Monoclinic MoTaO4 from first principles

This crystal was derived from HfTaO4 (P2/m; itself made from HfS2 by substitution) by replacing Hf by Mo.

Structure relaxed by r2SCAN+D3(BJ) in the program VASP. Also run on that structure: the hybrid HSE06+D3(BJ) (VASP). Relaxed separately: rev-vdW-DF2 (VASP).

Computing times, on virtual CPUs of a shared Intel Xeon server
Method | k-points | One run
r2SCAN+D3(BJ) (VASP) | 9×12×7 | not given
r2SCAN+D3(BJ) (GPAW) | 9×12×7 | 7.8 min on 8 CPUs
rev-vdW-DF2 (VASP) | 9×12×7 | not given
rMGGAC (VASP) | 9×12×7 | not given
r2SCAN+rVV10 (VASP) | 9×12×7 | not given
HSE06+D3(BJ) (VASP) | 8×12×6 | not given
RPA@r2SCAN (VASP) | n/a | not given
PBEsol+DMFT (w2dynamics) | 12×8×6 | not given
One run is the wall time to compute the 6-atom cell from scratch, at fixed geometry with those k-points, plus any analysis of its bands, orbitals and charges, which differs between methods. HSE06+D3(BJ) (VASP) takes its exact exchange from every second k-point along each axis. The RPA's time for a cell covers about twenty starts of its program, on the primitive cell and several k-meshes, which count as one run. DMFT's k-points and times are for primitive cells, which can have fewer atoms, and one run covers its bands and all the iterations of its loop.

The spins were started parallel, and another order may lie lower.

The crystal is monoclinic (P2/m). Its primitive cell in fractional coordinates:
a, b, c = 4.485, 3.161, 5.455 Å; α, β, γ = 90°, 88.39°, 90°
O 0.2142 0.5 0.8098
O 0.7787 0 0.6535
O 0.2213 0 0.3465
O 0.7858 0.5 0.1902
Mo 0 0 0
Ta 0 0.5 0.5

Ta has 6 O at 1.97 to 2.03 Å; Mo has 6 O at 2.11 to 2.16 Å.

The RPA's numerical error is about 5 meV per atom in a crystal with a clear gap and 15 in one without (40 in a magnetic metal), or at times three times that, so it doesn't resolve smaller differences. In RPA@r2SCAN (VASP), at the r2SCAN+D3(BJ) geometry, this crystal's formation energy from the elements is −2.135 eV/atom.

Property | r2SCAN+D3(BJ) | HSE06+D3(BJ) | rev-vdW-DF2
Band gap (eV) | 0.48 | 1.47 | 0.00
Formation energy (eV/atom) | −2.298 | n/a | −2.155
Spin moment per atom (μB) | 0.50 | 0.50 | 0.50
Volume per atom (Å³) | 12.88 | n/a | 12.88
Harmonic-mean electron mass (m_e) | 0.886 | n/a | n/a
Harmonic-mean hole mass (m_e) | 1.30 | n/a | n/a

In r2SCAN+D3(BJ) the valence edge is mainly Mo d and O p; the conduction edge is mainly Ta d. Dynamical mean-field theory (PBEsol+DMFT in w2dynamics; U = 3.7 eV and J = 0.53 eV on Mo d; a static U of 8 eV on O p) describes the paramagnet at 600 K. Such results depend on U and J, and a gap is typically 0.6 eV off. The paramagnet is an insulator, whose states are 78% Mo d just below the gap and 23% just above. It has a gap of about 1.1 eV and unscreened d moments of up to 2.7 μB.